In2Al2Ga2Te5Se (Cm)

This crystal was derived from In2Ga4Te5Se (Cm; itself made from GaTe by substitution) by replacing 50% of the Ga by Al in an ordered pattern.

HSE06+D3: hybrid DFT (VASP), gave the structure
r2SCAN+D3(BJ): meta-GGA DFT (VASP), relaxed for itself

Computing times, on virtual CPUs of a shared AMD EPYC server
Method | k-points | One run
HSE06+D3 (VASP) | 3×3×2 | 5.2 min on 16 CPUs
r2SCAN+D3(BJ) (VASP) | 6×6×3 | 4.5 min on 4 CPUs
mBJ (VASP) | 6×6×3 | 11 min on 2 CPUs
MS-B86bl (VASP) | 6×6×3 | 7.8 min on 2 CPUs
r2SCAN0 (VASP) | 4×4×2 | 7.7 min on 16 CPUs
One run is the wall time to compute the 12-atom cell from scratch, at fixed geometry with those k-points, plus any analysis of its bands, orbitals and charges, which differs between methods. Semilocal runs correct the energies, forces and stresses of HSE06+D3 (VASP) for a coarse k-mesh, and a single run's time leaves them out.

Spin-orbit coupling is left out of the properties listed below, though the crystal holds Te. HSE06+D3 (VASP): In tests on layered crystals, this functional mostly had a layer's own lattice within 1%, but put the layers 2 to 3% too far apart. The HSE06+D3 k-mesh is coarse, which can put its gap about 0.1 eV off.

data_In2Al2Ga2Te5Se
_symmetry_space_group_name_H-M 'Cm'
_symmetry_Int_Tables_number 8
_cell_length_a 17.997
_cell_length_b 4.106
_cell_length_c 10.735
_cell_angle_alpha 90
_cell_angle_beta 104.63
_cell_angle_gamma 90
loop_
_atom_site_label
_atom_site_fract_x
_atom_site_fract_y
_atom_site_fract_z
Al1 0.1319 0 0.4262
Ga1 0.8584 0 0.5741
Ga2 0.7576 0 0.6914
Al2 0.4294 0 0.9025
Se1 0.8456 0 0.3434
In1 0.2476 0 0.3166
In2 0.5647 0 0.0749
Te1 0.1685 0 0.0522
Te2 0.842 0 0.9368
Te3 0.1606 0 0.6799
Te4 0.5412 0 0.3349
Te5 0.4525 0 0.6671

At 0 K, the machine-learned potential PET-OMAD-S+D3(BJ) finds no imaginary vibration in a supercell of 24 atoms.

Band gap (eV): HSE06+D3 gives 1.76, r2SCAN+D3(BJ) gives 1.33
Formation energy (eV/atom): r2SCAN+D3(BJ) gives −0.467
Volume per atom (Å³): HSE06+D3 gives 31.98, r2SCAN+D3(BJ) gives 31.69

In HSE06+D3 the gap is direct. r2SCAN0 typically makes a semiconductor's gap 0.7 eV too wide. The hybrid r2SCAN0 in the program VASP disagrees on the band gap, giving 2.55 eV. The machine-learned potential PET-OMAD-S+D3(BJ) disagrees on the formation energy, giving −0.274 eV/atom.